Relaxed structures: InGaAsSb

Biaxial strain was applied to InGaAsSb in the (10-10) plane. Positive strain is tensile. The atoms and the rest of the lattice relaxed, so that the only stress is the imposed one.

InGaAsSb (R3m), relaxed in PBEsol:
{"group": "R3m", "cell": {"a": 4.306, "c": 21.341}, "sites": [["As", "3a", 0, 0, 0.3705], ["Ga", "3a", 0, 0, 0.0048], ["In", "3a", 0, 0, 0.4936], ["Sb", "3a", 0, 0, 0.881]]}

InGaAsSb (R3m), +1% biaxial strain in the (10-10) plane, relaxed in PBEsol:
{"group": "Cm", "cell": {"a": 7.394, "b": 4.349, "c": 7.584, "beta": 108.67}, "sites": [["As", "2a", 0.1285, 0.5, 0.8874], ["Ga", "2a", 0.4956, 0.5, 0.9862], ["In", "2a", 0.0079, 0.5, 0.5197], ["Sb", "2a", 0.1179, 0, 0.3566]]}

InGaAsSb (R3m), +2% biaxial strain in the (10-10) plane, relaxed in PBEsol:
{"group": "Cm", "cell": {"a": 7.331, "b": 4.392, "c": 7.634, "beta": 108.1}, "sites": [["As", "2a", 0.1277, 0.5, 0.8866], ["Ga", "2a", 0.4962, 0.5, 0.9868], ["In", "2a", 0.0094, 0.5, 0.5204], ["Sb", "2a", 0.1166, 0, 0.3563]]}

InGaAsSb (R3m), +3% biaxial strain in the (10-10) plane, relaxed in PBEsol:
{"group": "Cm", "cell": {"a": 7.272, "b": 4.435, "c": 7.684, "beta": 107.55}, "sites": [["As", "2a", 0.1269, 0.5, 0.8859], ["Ga", "2a", 0.4967, 0.5, 0.9872], ["In", "2a", 0.0109, 0.5, 0.521], ["Sb", "2a", 0.1155, 0, 0.3559]]}

InGaAsSb (R3m), +3% biaxial strain in the (10-10) plane, other dimensions held, relaxed in PBEsol:
{"group": "Cm", "cell": {"a": 7.459, "b": 4.435, "c": 7.737, "beta": 108.74}, "sites": [["As", "2a", 0.1279, 0.5, 0.8858], ["Ga", "2a", 0.4962, 0.5, 0.9873], ["In", "2a", 0.0087, 0.5, 0.5191], ["Sb", "2a", 0.1171, 0, 0.3577]]}
